Relaxed structures: Ge4SSeTe2

In Ge4SSeTe2, one Se atom in 4 was replaced by Cl, As or Bi. All runs used one cell of 32 atoms, in which the atoms and the lattice relaxed.

Ge4SSeTe2 (Pm), relaxed in PBEsol (GPAW):
{"group": "Pm", "cell": {"a": 4.145, "b": 4.016, "c": 11.478, "beta": 92.71}, "sites": [["Ge", "1a", 0.0019, 0, 0.9856], ["Ge", "1a", 0.9989, 0, 0.5041], ["Ge", "1b", 0.4676, 0.5, 0.2383], ["Ge", "1b", 0.5564, 0.5, 0.759], ["S", "1a", 0.943, 0, 0.7695], ["Se", "1b", 0.4297, 0.5, 0.009], ["Te", "1a", 0.9507, 0, 0.2614], ["Te", "1b", 0.4838, 0.5, 0.5151]]}

Cl substituting for Se in Ge4SSeTe2 (Pm), 1 in 4, relaxed in PBEsol (GPAW):
32
Lattice="8.2384 0 0.0973 4.1192 -8.0999 0.0486 -3.4724 0 -11.5031" pbc="T T T"
Ge -3.176 -0.109 -11.287
Ge 4.72 -4.003 -11.197
Ge 0.943 -3.941 -11.239
Ge 0.6 -0.047 -11.246
S 0.871 -4.016 -8.809
S 0.66 0 -8.782
S 4.99 -0.034 -8.76
Ge 2.462 -6.075 -8.663
Ge 6.349 -6.075 -8.657
S 4.779 -4.05 -8.733
Ge 2.374 -2.022 -8.641
Ge 6.493 -2.028 -8.592
Te 6.535 -6.075 -5.88
Te 2.43 -6.075 -5.845
Ge 0.33 -4.042 -5.775
Te 2.423 -2.025 -5.84
Te 6.543 -2.025 -5.792
Ge 0.334 -0.005 -5.771
Ge 4.453 -4.045 -5.722
Ge 4.45 -0.008 -5.726
Te 0.304 -0.001 -2.982
Te 8.54 -8.096 -2.888
Te 8.54 -4.054 -2.888
Te 4.423 -4.049 -2.934
Ge 2.298 -6.075 -2.837
Ge 6.399 -6.075 -2.696
Ge 2.288 -2.02 -2.747
Ge 6.407 -2.03 -2.699
Cl 10.595 -6.075 -0.128
Se 2.291 -1.979 -0.06
Se 6.387 -6.075 -0.023
Se 6.411 -2.071 -0.012

As substituting for Se in Ge4SSeTe2 (Pm), 1 in 4, relaxed in PBEsol (GPAW):
32
Lattice="8.2608 0 0.0771 4.1304 -7.9848 0.0386 -3.4529 0 -11.4606" pbc="T T T"
Ge 0.558 -4.042 -11.27
Ge 4.907 -7.907 -11.249
Ge 8.819 -7.936 -11.193
Ge 4.907 -4.07 -11.249
S 4.923 -7.971 -8.766
S 0.757 -3.986 -8.778
S 4.923 -4.007 -8.766
Ge 2.354 -5.989 -8.68
Ge 6.506 -5.989 -8.668
Ge 2.361 -2 -8.694
Ge 6.492 -1.993 -8.655
S 4.888 -0.006 -8.739
Te 2.505 -5.989 -5.869
Te 2.505 -1.994 -5.867
Te 6.633 -5.989 -5.799
Ge 0.352 -4.001 -5.785
Te 6.635 -1.998 -5.828
Ge 4.482 -7.981 -5.702
Ge 8.613 -7.976 -5.708
Ge 4.482 -3.996 -5.702
Te 4.496 -0.003 -2.957
Te 4.488 -7.978 -2.924
Te 4.488 -3.999 -2.924
Te 8.626 -3.99 -2.918
Ge 6.483 -5.989 -2.656
Ge 2.337 -1.994 -2.668
Ge 2.311 -5.989 -2.583
Ge 6.467 -1.998 -2.63
Se 2.353 -2.014 -0.078
Se 6.526 -5.989 -0.048
Se 6.483 -1.978 -0.04
As 10.504 -5.989 0.061

Bi substituting for Se in Ge4SSeTe2 (Pm), 1 in 4, relaxed in PBEsol (GPAW):
32
Lattice="8.3587 0 0.0622 4.1793 -8.0522 0.0311 -3.4703 0 -11.4683" pbc="T T T"
Ge 4.862 -7.988 -11.252
Ge 4.862 -4.09 -11.252
Ge 0.741 -3.892 -11.247
Ge 4.921 -0.134 -11.216
S 4.825 -8.025 -8.753
S 4.825 -4.054 -8.753
S 0.915 -3.952 -8.782
S 5.095 -0.074 -8.751
Ge 2.476 -6.039 -8.701
Ge 2.42 -2.016 -8.67
Ge 6.306 -6.039 -8.633
Ge 6.599 -2.01 -8.639
Te 2.58 -6.039 -5.895
Te 2.563 -2.008 -5.855
Te 6.731 -6.039 -5.822
Ge 0.375 -4.023 -5.82
Te 6.742 -2.018 -5.824
Ge 4.554 -0.004 -5.789
Ge 4.559 -4.016 -5.711
Ge 0.379 -0.01 -5.742
Te 8.75 -4.026 -2.955
Te 0.403 -0.005 -2.968
Te 4.571 0 -2.986
Te 4.582 -4.021 -2.936
Ge 2.316 -6.039 -2.84
Ge 6.542 -6.039 -2.712
Ge 2.363 -2.021 -2.697
Ge 6.543 -2.006 -2.666
Se 6.565 -6.039 -0.07
Se 2.392 -2.017 -0.061
Se 6.571 -2.009 -0.03
Bi 10.723 -6.039 0.064
